Relaxed structures: NbAu2

Films of NbAu2 with (11-20) faces were cut to different thicknesses. Each has the bulk's composition, and bare surfaces. The in-plane lattice was held at the bulk's, and all atoms relaxed.

NbAu2 (P6/mmm), relaxed in r2SCAN+SOC:
{"group": "P6/mmm", "cell": {"a": 4.649, "c": 2.74}, "sites": [["Au", "2d", "1/3", "2/3", 0.5], ["Nb", "1a", 0, 0, 0]]}

The (11-20) surface of NbAu2 (P6/mmm), 4.6 Å film, relaxed in r2SCAN:
6
Lattice="2.7431 0 0 0 8.0754 0 0 0 15.3103" pbc="T T F"
Au 1.372 1.721 6.203
Au 1.372 6.354 6.203
Nb 0 4.038 7.256
Nb 0 0 8.054
Au 1.372 2.317 9.107
Au 1.372 5.759 9.107

The (11-20) surface of NbAu2 (P6/mmm), 4.6 Å film, relaxed in PBEsol:
6
Lattice="2.7314 0 0 0 8.0026 0 0 0 15.3103" pbc="T T F"
Au 1.366 1.687 6.224
Au 1.366 6.316 6.224
Nb 0 4.001 7.237
Nb 0 0 8.073
Au 1.366 2.314 9.086
Au 1.366 5.688 9.086

The (11-20) surface of NbAu2 (P6/mmm), 4.6 Å film, relaxed in r2SCAN+SOC:
6
Lattice="2.7404 0 0 0 8.0532 0 0 0 15.3103" pbc="T T F"
Au 1.37 1.705 6.213
Au 1.37 6.348 6.213
Nb 0 4.027 7.243
Nb 0 0 8.067
Au 1.37 2.321 9.097
Au 1.37 5.732 9.097

The (11-20) surface of NbAu2 (P6/mmm), 6.9 Å film, relaxed in r2SCAN:
9
Lattice="2.7431 0 0 0 8.0754 0 0 0 17.6205" pbc="T T F"
Au 1.372 1.43 6.34
Au 1.372 6.646 6.34
Nb 0 4.038 6.693
Nb 0 0 8.81
Au 1.372 2.632 8.81
Au 1.372 5.443 8.81
Nb 0 4.038 10.928
Au 1.372 1.43 11.281
Au 1.372 6.646 11.281

The (11-20) surface of NbAu2 (P6/mmm), 6.9 Å film, relaxed in PBEsol:
9
Lattice="2.7314 0 0 0 8.0026 0 0 0 17.6205" pbc="T T F"
Au 1.366 1.41 6.377
Au 1.366 6.593 6.377
Nb 0 4.001 6.708
Nb 0 0 8.81
Au 1.366 2.615 8.81
Au 1.366 5.388 8.81
Nb 0 4.001 10.913
Au 1.366 1.41 11.244
Au 1.366 6.593 11.244

The (11-20) surface of NbAu2 (P6/mmm), 6.9 Å film, relaxed in r2SCAN+SOC:
9
Lattice="2.7404 0 0 0 8.0532 0 0 0 17.6205" pbc="T T F"
Au 1.37 1.423 6.358
Au 1.37 6.63 6.358
Nb 0 4.027 6.697
Nb 0 0 8.81
Au 1.37 2.627 8.81
Au 1.37 5.427 8.81
Nb 0 4.027 10.923
Au 1.37 1.423 11.263
Au 1.37 6.63 11.263

The (11-20) surface of NbAu2 (P6/mmm), 9.2 Å film, relaxed in r2SCAN:
12
Lattice="2.7431 0 0 0 8.0754 0 0 0 19.9308" pbc="T T F"
Au 1.372 1.432 6.34
Au 1.372 6.643 6.34
Nb 0 4.038 6.684
Nb 0 0 8.633
Au 1.372 2.683 8.821
Au 1.372 5.392 8.821
Au 1.372 1.354 11.11
Au 1.372 6.721 11.11
Nb 0 4.038 11.298
Nb 0 0 13.247
Au 1.372 2.606 13.591
Au 1.372 5.47 13.591

The (11-20) surface of NbAu2 (P6/mmm), 9.2 Å film, relaxed in PBEsol:
12
Lattice="2.7314 0 0 0 8.0026 0 0 0 19.9308" pbc="T T F"
Au 1.366 1.414 6.39
Au 1.366 6.589 6.39
Nb 0 4.001 6.713
Nb 0 0 8.671
Au 1.366 2.66 8.831
Au 1.366 5.343 8.831
Au 1.366 1.341 11.1
Au 1.366 6.661 11.1
Nb 0 4.001 11.26
Nb 0 0 13.218
Au 1.366 2.587 13.54
Au 1.366 5.415 13.54

The (11-20) surface of NbAu2 (P6/mmm), 9.2 Å film, relaxed in r2SCAN+SOC:
12
Lattice="2.7404 0 0 0 8.0532 0 0 0 19.9308" pbc="T T F"
Au 1.37 1.426 6.358
Au 1.37 6.627 6.358
Nb 0 4.027 6.693
Nb 0 0 8.639
Au 1.37 2.676 8.825
Au 1.37 5.377 8.825
Au 1.37 1.35 11.106
Au 1.37 6.703 11.106
Nb 0 4.027 11.292
Nb 0 0 13.238
Au 1.37 2.601 13.573
Au 1.37 5.452 13.573

The (11-20) surface of NbAu2 (P6/mmm), 11.6 Å film, relaxed in r2SCAN:
15
Lattice="2.7431 0 0 0 8.0754 0 0 0 22.2411" pbc="T T F"
Au 1.372 1.423 6.342
Au 1.372 6.652 6.342
Nb 0 4.038 6.683
Nb 0 0 8.667
Au 1.372 2.671 8.817
Au 1.372 5.404 8.817
Au 1.372 1.326 11.121
Nb 0 4.038 11.121
Au 1.372 6.749 11.121
Au 1.372 2.671 13.425
Au 1.372 5.404 13.425
Nb 0 0 13.574
Nb 0 4.038 15.558
Au 1.372 1.423 15.899
Au 1.372 6.652 15.899

The (11-20) surface of NbAu2 (P6/mmm), 11.6 Å film, relaxed in PBEsol:
15
Lattice="2.7314 0 0 0 8.0026 0 0 0 22.2411" pbc="T T F"
Au 1.366 1.405 6.404
Au 1.366 6.597 6.404
Nb 0 4.001 6.717
Nb 0 0 8.713
Au 1.366 2.651 8.836
Au 1.366 5.352 8.836
Au 1.366 1.316 11.121
Nb 0 4.001 11.121
Au 1.366 6.686 11.121
Au 1.366 2.651 13.405
Au 1.366 5.352 13.405
Nb 0 0 13.529
Nb 0 4.001 15.524
Au 1.366 1.405 15.837
Au 1.366 6.597 15.837

The (11-20) surface of NbAu2 (P6/mmm), 11.6 Å film, relaxed in r2SCAN+SOC:
15
Lattice="2.7404 0 0 0 8.0532 0 0 0 22.2411" pbc="T T F"
Au 1.37 1.417 6.364
Au 1.37 6.636 6.364
Nb 0 4.027 6.694
Nb 0 0 8.677
Au 1.37 2.665 8.824
Au 1.37 5.388 8.824
Au 1.37 1.322 11.121
Nb 0 4.027 11.121
Au 1.37 6.731 11.121
Au 1.37 2.665 13.417
Au 1.37 5.388 13.417
Nb 0 0 13.564
Nb 0 4.027 15.547
Au 1.37 1.417 15.877
Au 1.37 6.636 15.877
